Relaxed structures: Zr2TaNbN4

One point defect at a time was put into Zr2TaNbN4: Ta-on-Nb antisite; C interstitial. The perfect cell has 32 atoms. Its lattice was held, and the atoms relaxed.

A neutral Ta-on-Nb antisite in Zr2TaNbN4 (P-6m2), 32-atom cell, relaxed in PBE (VASP):
{"group": "P-6m2", "cell": {"a": 6.135, "c": 11.157}, "sites": [["N", "2i", "2/3", "1/3", 0.1188], ["N", "2i", "2/3", "1/3", 0.3802], ["N", "6n", 0.1654, 0.3308, 0.3808], ["N", "6n", 0.1668, 0.3336, 0.1189], ["Nb", "3k", 0.5007, 0.0014, 0.5], ["Ta", "1a", 0, 0, 0], ["Ta", "1b", 0, 0, 0.5], ["Ta", "3j", 0.0002, 0.5001, 0], ["Zr", "2h", "1/3", "2/3", 0.251], ["Zr", "6n", 0.3336, 0.1668, 0.25]]}

A neutral C interstitial in Zr2TaNbN4 (P-6m2), 32-atom cell, relaxed in PBE (VASP):
33
Lattice="6.1352 0 0 -3.0676 5.3132 0 0 0 11.1571" pbc="T T T"
N 0.018 0.045 1.243
N 3.159 0.081 1.26
N -1.483 2.726 1.268
N 1.61 2.766 1.256
Zr 0.173 1.796 2.648
Zr -1.463 4.582 2.638
Zr 3.177 1.853 2.756
Zr 1.603 4.504 2.793
N 3.071 0.022 4.203
N -0.015 0.059 4.243
C -1.224 2.19 4.169
N 1.557 2.706 4.204
N 4.208 3.328 4.19
Nb 1.498 0.909 5.526
Nb -0.07 3.515 5.505
Nb 4.55 0.802 5.642
Nb 2.91 3.637 5.667
N 2.979 0.018 6.901
N -0.011 0.055 6.932
N 1.443 2.668 6.898
N 4.55 2.69 6.866
Zr -0.051 1.806 8.317
Zr 3.022 1.813 8.314
Zr -1.575 4.459 8.312
Zr 1.479 4.469 8.353
N 0.01 0.058 9.782
N 3.067 0.058 9.783
N -1.533 2.714 9.778
N 1.537 2.709 9.782
Ta 1.575 0.962 11.087
Ta 4.639 0.96 11.106
Ta 0.036 3.615 11.096
Ta 3.104 3.612 11.102
